Relaxed structures: NdCo2In

Superlattices of NdCo2In and NdCo2Cd were built with (100) interfaces. Each has n planes of In and then n of Cd, and n was varied. Each stands free: its atoms and lattice relaxed, so the two kinds of layer share one in-plane lattice. The two pure crystals are given unstrained, in the same structure.

NdCo2In (Pmma), spin-polarized, relaxed in PBEsol (VASP):
{"group": "Pmma", "cell": {"a": 5.019, "b": 4.007, "c": 7.055}, "sites": [["Co", "2b", 0, 0.5, 0], ["Co", "2e", 0.25, 0, 0.0747], ["In", "2f", 0.25, 0.5, 0.3362], ["Nd", "2e", 0.25, 0, 0.7126]]}
